Relaxed structures: WMo3S2Te6

One point defect at a time was put into WMo3S2Te6: Te-on-Mo antisite (next to 6 Te); Te vacancy (next to 3 Mo); W interstitial. The perfect cell has 24 atoms. Its lattice was held, and the atoms relaxed.

WMo3S2Te6 (Imm2), relaxed in r2SCAN+rVV10 (our DFT code):
{"group": "Imm2", "cell": {"a": 3.439, "b": 28.248, "c": 5.934}, "sites": [["Mo", "2a", 0, 0, 0.3326], ["Mo", "4d", 0, 0.2501, 0.664], ["S", "4d", 0, 0.1998, 0.3322], ["Te", "4d", 0, 0.0646, 0.6676], ["Te", "4d", 0, 0.3167, 0.3295], ["Te", "4d", 0, 0.4344, 0.6709], ["W", "2b", 0, 0.5, 0.3387]]}

WMo3S2Te6 (Imm2), relaxed in rVV10 (our DFT code):
{"group": "Imm2", "cell": {"a": 3.494, "b": 28.29, "c": 6.022}, "sites": [["Mo", "2a", 0, 0, 0.6687], ["Mo", "4d", 0, 0.2502, 0.3355], ["S", "4d", 0, 0.1992, 0.6671], ["Te", "4d", 0, 0.0655, 0.3332], ["Te", "4d", 0, 0.3177, 0.6703], ["Te", "4d", 0, 0.4332, 0.3291], ["W", "2b", 0, 0.5, 0.661]]}

WMo3S2Te6 (Imm2), relaxed in rev-vdW-DF2 (CP2K):
{"group": "Imm2", "cell": {"a": 3.49, "b": 28.436, "c": 6.007}, "sites": [["Mo", "2b", 0, 0.5, 0.6675], ["Mo", "4d", 0, 0.2498, 0.3361], ["S", "4d", 0, 0.3005, 0.6678], ["Te", "4d", 0, 0.0661, 0.3291], ["Te", "4d", 0, 0.1828, 0.6711], ["Te", "4d", 0, 0.4351, 0.332], ["W", "2a", 0, 0, 0.6613]]}

A neutral Te-on-Mo antisite (next to 6 Te) in WMo3S2Te6 (Imm2), 24-atom cell, relaxed in r2SCAN+rVV10 (our DFT code):
24
Lattice="3.4395 0 -5.9339 3.4395 0 5.9339 -1.7197 -14.1238 -2.9669" pbc="T T T"
Te 1.475 -11.786 -7.187
S 1.718 -5.665 -4.661
Te 1.728 -8.957 -4.631
Te 3.439 -12.573 -4.326
Te -0.001 -12.312 -4.269
Te 3.195 -2.338 -4.22
Mo 3.441 -7.05 -3.657
W 3.201 0 -2.713
S 0.004 -8.476 -1.687
S 3.437 -8.458 -1.694
Te -0.006 -5.172 -1.667
Te 3.447 -5.167 -1.664
Te 5.158 -1.551 -1.359
Te 1.962 -11.786 -1.252
Te 1.719 -1.812 -1.302
Mo 1.72 -7.062 -0.687
Mo 5.161 -7.073 -0.69
Mo 5.158 0 1.005
Te 1.714 -8.952 1.3
S 1.724 -5.648 1.28
Te 1.719 0 1.258
Te 3.682 -2.338 1.715
Mo 3.44 -7.062 2.28
W 3.676 0 3.221

A neutral Te-on-Mo antisite (next to 6 Te) in WMo3S2Te6 (Imm2), 24-atom cell, relaxed in rVV10 (our DFT code):
24
Lattice="3.494 0 -6.0222 3.494 0 6.0222 -1.747 -14.1449 -3.0111" pbc="T T T"
Te 1.503 -11.76 -7.312
Te 1.758 -9 -4.682
S 1.743 -5.666 -4.717
Te 3.494 -12.568 -4.408
Te -0.001 -12.296 -4.343
Te 3.25 -2.384 -4.301
Mo 3.496 -7.057 -3.696
W 3.244 0 -2.77
S 0.005 -8.503 -1.697
S 3.491 -8.479 -1.706
Te -0.009 -5.152 -1.675
Te 3.505 -5.145 -1.671
Te 5.241 -1.577 -1.397
Te 1.989 -11.761 -1.29
Te 1.746 -1.849 -1.332
Mo 1.746 -7.071 -0.682
Mo 5.243 -7.088 -0.685
Mo 5.241 0 1.012
Te 1.738 -8.993 1.336
S 1.752 -5.642 1.314
Te 1.746 0 1.268
Te 3.736 -2.384 1.721
Mo 3.494 -7.074 2.329
W 3.743 0 3.252

A neutral Te vacancy (next to 3 Mo) in WMo3S2Te6 (Imm2), 24-atom cell, spin-polarized, relaxed in r2SCAN+rVV10 (our DFT code):
23
Lattice="3.4395 0 -5.9339 3.4395 0 5.9339 -1.7197 -14.1238 -2.9669" pbc="T T T"
Te 1.718 -12.233 -6.932
W 1.719 -14.075 -4.953
Te 1.72 -8.998 -4.96
S 1.72 -5.659 -4.947
Te 3.44 -1.8 -3.964
Te 3.447 -12.25 -3.947
Te -0.009 -12.249 -3.947
Mo 3.375 -7.078 -3.928
Mo 0.005 -14.075 -1.959
Mo 3.434 -14.078 -1.961
S 0.006 -8.51 -1.996
S 3.435 -8.51 -1.997
Te 0.01 -5.191 -1.972
Te 3.43 -5.191 -1.973
Mo 1.72 -7.095 -1.05
Te 1.72 -12.22 -0.988
Mo 5.16 -7.103 -0.989
Te 1.721 -1.783 -0.976
Te 5.157 -1.785 -0.979
W 1.719 -14.087 0.974
S 1.721 -5.899 0.989
Mo 3.505 -7.077 2.007
Te 3.438 -1.81 1.967

A neutral W interstitial in WMo3S2Te6 (Imm2), 24-atom cell, relaxed in r2SCAN+rVV10 (our DFT code) (doubtful: the cells may differ in a second way, such as a distortion that only some of them made, so their differences needn't come from the stated change):
25
Lattice="3.4395 0 -5.9339 3.4395 0 5.9339 -1.7197 -14.1238 -2.9669" pbc="T T T"
Te 2.517 -12.552 -6.512
Mo 2.545 -6.941 -4.323
Te 0.827 -12.611 -3.617
Te 4.241 -2.028 -3.569
Te 4.267 -12.276 -3.535
S 2.543 -8.454 -2.451
Te 2.546 -5.075 -2.403
Mo 0.908 -7 -1.457
Mo 4.179 -7.006 -1.453
W 4.53 -0.241 -1.485
Te 2.576 -12.551 -0.578
Te 2.547 -1.961 -0.634
Te 5.986 -2.303 -0.537
Te 0.821 -8.839 0.561
Te 4.267 -8.847 0.575
S 0.897 -5.543 0.554
S 4.192 -5.546 0.556
Mo 5.985 -0.223 1.159
W 2.546 -3.926 1.297
Mo 2.547 -0.2 1.415
Mo 2.544 -6.966 1.57
Te 4.291 -2.029 2.364
S 2.544 -8.395 3.528
Te 2.542 -5.112 3.652
W 4.002 -0.241 4.449

A neutral W interstitial in WMo3S2Te6 (Imm2), 24-atom cell, relaxed in rVV10 (our DFT code) (doubtful: the cells may differ in a second way, such as a distortion that only some of them made, so their differences needn't come from the stated change):
25
Lattice="3.494 0 -6.0222 3.494 0 6.0222 -1.747 -14.1449 -3.0111" pbc="T T T"
Te 2.554 -12.493 -6.601
Mo 2.584 -7.008 -4.383
Te 0.841 -12.55 -3.658
Te 4.336 -12.18 -3.571
Te 4.312 -2.009 -3.617
S 2.582 -8.547 -2.497
Te 2.587 -5.1 -2.443
Mo 0.928 -7.07 -1.497
Mo 4.238 -7.079 -1.49
W 4.628 -0.181 -1.486
Te 2.622 -12.491 -0.579
Te 2.588 -1.933 -0.637
Te 6.083 -2.304 -0.536
Te 0.834 -8.929 0.555
Te 4.333 -8.941 0.577
S 0.905 -5.588 0.551
S 4.262 -5.592 0.555
Mo 6.08 -0.168 1.16
W 2.585 -3.957 1.306
Mo 2.589 -0.141 1.451
Mo 2.583 -7.022 1.584
Te 4.357 -2.012 2.406
S 2.583 -8.474 3.566
Te 2.581 -5.136 3.712
W 4.042 -0.181 4.535

A neutral W interstitial in WMo3S2Te6 (Imm2), 24-atom cell, relaxed in rev-vdW-DF2 (CP2K) (doubtful: the cells may differ in a second way, such as a distortion that only some of them made, so their differences needn't come from the stated change):
25
Lattice="3.4902 0 -6.0066 3.4902 0 6.0066 -1.7451 -14.2179 -3.0033" pbc="T T T"
Te 2.549 -12.62 -6.58
Mo 2.58 -7.005 -4.381
Te 0.841 -12.672 -3.659
Te 4.331 -12.282 -3.575
Te 4.306 -2.035 -3.606
S 2.58 -8.533 -2.488
Te 2.583 -5.11 -2.435
Mo 0.924 -7.066 -1.483
Mo 4.235 -7.074 -1.476
W 4.635 -0.226 -1.468
Te 2.621 -12.619 -0.574
Te 2.586 -1.971 -0.642
Te 6.077 -2.351 -0.537
Te 0.834 -8.924 0.561
Te 4.325 -8.935 0.58
S 0.907 -5.58 0.553
S 4.254 -5.583 0.556
Mo 6.074 -0.206 1.134
W 2.582 -3.973 1.303
Mo 2.587 -0.18 1.436
Mo 2.58 -7.016 1.574
Te 4.355 -2.037 2.401
S 2.579 -8.469 3.557
Te 2.578 -5.15 3.702
W 4.027 -0.226 4.537
